Relaxed structures: YPd4Au3

In YPd4Au3, one Au atom in 12 (site 2 of 3) was replaced by Ag or Pt. All runs used one cell of 32 atoms, in which the atoms and the lattice relaxed.

YPd4Au3 (Pmma), relaxed in r2SCAN:
{"group": "Pmma", "cell": {"a": 9.312, "b": 6.033, "c": 4.871}, "sites": [["Au", "2b", 0, 0.5, 0], ["Au", "2e", 0.25, 0, 0.6039], ["Au", "2f", 0.25, 0.5, 0.6428], ["Pd", "4h", 0, 0.2557, 0.5], ["Pd", "4k", 0.25, 0.2617, 0.1387], ["Y", "2a", 0, 0, 0]]}

Ag substituting for Au (site 2 of 3) in YPd4Au3 (Pmma), 1 in 12, relaxed in r2SCAN:
{"group": "Amm2", "cell": {"a": 9.315, "b": 12.037, "c": 9.765}, "sites": [["Ag", "2b", 0.5, 0, 0.3013], ["Au", "2a", 0, 0, 0.197], ["Au", "2a", 0, 0, 0.699], ["Au", "2b", 0.5, 0, 0.8034], ["Au", "4d", 0, 0.2492, 0.6773], ["Au", "4e", 0.5, 0.247, 0.322], ["Au", "8f", 0.2505, 0.2495, 0.4999], ["Pd", "4d", 0, 0.1312, 0.4289], ["Pd", "4d", 0, 0.1312, 0.9303], ["Pd", "4e", 0.5, 0.1299, 0.5706], ["Pd", "4e", 0.5, 0.131, 0.069], ["Pd", "8f", 0.2496, 0.1273, 0.2498], ["Pd", "8f", 0.2507, 0.1282, 0.7505], ["Y", "4c", 0.2477, 0, 0.5015], ["Y", "4c", 0.2498, 0, 0.9999]]}

Ag substituting for Au (site 2 of 3) in YPd4Au3 (Pmma), 1 in 12, relaxed in PBEsol:
{"group": "Amm2", "cell": {"a": 9.238, "b": 11.864, "c": 9.7}, "sites": [["Ag", "2b", 0.5, 0, 0.3042], ["Au", "2a", 0, 0, 0.1947], ["Au", "2a", 0, 0, 0.6959], ["Au", "2b", 0.5, 0, 0.8057], ["Au", "4d", 0, 0.2494, 0.6756], ["Au", "4e", 0.5, 0.2476, 0.324], ["Au", "8f", 0.2503, 0.2496, 0.4998], ["Pd", "4d", 0, 0.1309, 0.4273], ["Pd", "4d", 0, 0.131, 0.9281], ["Pd", "4e", 0.5, 0.1302, 0.5727], ["Pd", "4e", 0.5, 0.1309, 0.0713], ["Pd", "8f", 0.2497, 0.1277, 0.2497], ["Pd", "8f", 0.2505, 0.1283, 0.7503], ["Y", "4c", 0.2485, 0, 0.501], ["Y", "4c", 0.2499, 0, 0]]}

Pt substituting for Au (site 2 of 3) in YPd4Au3 (Pmma), 1 in 12, relaxed in r2SCAN:
{"group": "Amm2", "cell": {"a": 9.276, "b": 12.032, "c": 9.767}, "sites": [["Au", "2a", 0, 0, 0.1965], ["Au", "2a", 0, 0, 0.6932], ["Au", "2b", 0.5, 0, 0.8036], ["Au", "4d", 0, 0.2483, 0.177], ["Au", "4e", 0.5, 0.2466, 0.3248], ["Au", "8f", 0.2494, 0.2497, 0.9998], ["Pd", "4d", 0, 0.1286, 0.4308], ["Pd", "4d", 0, 0.1311, 0.9271], ["Pd", "4e", 0.5, 0.128, 0.0717], ["Pd", "4e", 0.5, 0.1341, 0.575], ["Pd", "8f", 0.2498, 0.1282, 0.7498], ["Pd", "8f", 0.2509, 0.127, 0.2496], ["Pt", "2b", 0.5, 0, 0.3039], ["Y", "4c", 0.2493, 0, 0.9994], ["Y", "4c", 0.2588, 0, 0.4973]]}

Pt substituting for Au (site 2 of 3) in YPd4Au3 (Pmma), 1 in 12, relaxed in PBEsol:
{"group": "Amm2", "cell": {"a": 9.209, "b": 11.849, "c": 9.704}, "sites": [["Au", "2a", 0, 0, 0.194], ["Au", "2a", 0, 0, 0.6916], ["Au", "2b", 0.5, 0, 0.806], ["Au", "4d", 0, 0.2486, 0.1753], ["Au", "4e", 0.5, 0.2473, 0.3258], ["Au", "8f", 0.2496, 0.2497, 0], ["Pd", "4d", 0, 0.1291, 0.4285], ["Pd", "4d", 0, 0.1309, 0.9257], ["Pd", "4e", 0.5, 0.1281, 0.0737], ["Pd", "4e", 0.5, 0.133, 0.5755], ["Pd", "8f", 0.2498, 0.1285, 0.7499], ["Pd", "8f", 0.2511, 0.127, 0.2498], ["Pt", "2b", 0.5, 0, 0.3062], ["Y", "4c", 0.2493, 0, 0.9993], ["Y", "4c", 0.2569, 0, 0.498]]}
